Relaxed structures: AuIn2Sn2

A uniaxial stress strained AuIn2Sn2 along [001]. Positive strain is tensile. Indices refer to the conventional cell of the ordered crystal (C2/c). The atoms and the rest of the lattice relaxed, so that the only stress is the imposed one.

AuIn2Sn2 (C2/c), relaxed in r2SCAN (VASP):
{"group": "C2/c", "cell": {"a": 6.598, "b": 11.788, "c": 6.428, "beta": 92.57}, "sites": [["Au", "4e", 0, 0.2527, 0.75], ["In", "8f", 0.1712, 0.3806, 0.4185], ["Sn", "8f", 0.1643, 0.1198, 0.0846]]}

AuIn2Sn2 (C2/c), +1.2% uniaxial strain along [001], relaxed in PBE (VASP):
{"group": "C2/c", "cell": {"a": 6.704, "b": 11.791, "c": 6.612, "beta": 92.7}, "sites": [["Au", "4e", 0, 0.252, 0.75], ["In", "8f", 0.1674, 0.3801, 0.4188], ["Sn", "8f", 0.1612, 0.1221, 0.0866]]}

AuIn2Sn2 (C2/c), +1.2% uniaxial strain along [001], relaxed in r2SCAN (VASP):
{"group": "C2/c", "cell": {"a": 6.589, "b": 11.693, "c": 6.509, "beta": 93.12}, "sites": [["Au", "4e", 0, 0.2519, 0.75], ["In", "8f", 0.1698, 0.3801, 0.4192], ["Sn", "8f", 0.1624, 0.1206, 0.0868]]}

AuIn2Sn2 (C2/c), +2.4% uniaxial strain along [001], relaxed in PBE (VASP):
{"group": "C2/c", "cell": {"a": 6.679, "b": 11.746, "c": 6.691, "beta": 92.93}, "sites": [["Au", "4e", 0, 0.2516, 0.75], ["In", "8f", 0.1663, 0.3799, 0.4196], ["Sn", "8f", 0.1599, 0.1225, 0.0869]]}

AuIn2Sn2 (C2/c), +2.4% uniaxial strain along [001], relaxed in r2SCAN (VASP):
{"group": "C2/c", "cell": {"a": 6.562, "b": 11.661, "c": 6.586, "beta": 93.5}, "sites": [["Au", "4e", 0, 0.2516, 0.75], ["In", "8f", 0.1691, 0.3798, 0.4201], ["Sn", "8f", 0.1609, 0.1208, 0.0871]]}

AuIn2Sn2 (C2/c), +3.6% uniaxial strain along [001], relaxed in PBE (VASP):
{"group": "C2/c", "cell": {"a": 6.642, "b": 11.707, "c": 6.769, "beta": 92.8}, "sites": [["Au", "4e", 0, 0.2517, 0.75], ["In", "8f", 0.1649, 0.3798, 0.4198], ["Sn", "8f", 0.1586, 0.1228, 0.086]]}

AuIn2Sn2 (C2/c), +3.6% uniaxial strain along [001], relaxed in r2SCAN (VASP):
{"group": "C2/c", "cell": {"a": 6.538, "b": 11.62, "c": 6.663, "beta": 93.48}, "sites": [["Au", "4e", 0, 0.2513, 0.75], ["In", "8f", 0.1679, 0.3797, 0.4203], ["Sn", "8f", 0.16, 0.1214, 0.0871]]}

AuIn2Sn2 (C2/c), +3.6% uniaxial strain along [001], other dimensions held, relaxed in PBE (VASP):
{"group": "C2/c", "cell": {"a": 6.714, "b": 11.876, "c": 6.769, "beta": 92.3}, "sites": [["Au", "4e", 0, 0.2516, 0.75], ["In", "8f", 0.1672, 0.3804, 0.4194], ["Sn", "8f", 0.161, 0.1248, 0.0864]]}

AuIn2Sn2 (C2/c), +3.6% uniaxial strain along [001], other dimensions held, relaxed in r2SCAN (VASP):
{"group": "C2/c", "cell": {"a": 6.599, "b": 11.779, "c": 6.663, "beta": 92.66}, "sites": [["Au", "4e", 0, 0.2518, 0.75], ["In", "8f", 0.1701, 0.3806, 0.4196], ["Sn", "8f", 0.1621, 0.1233, 0.0866]]}
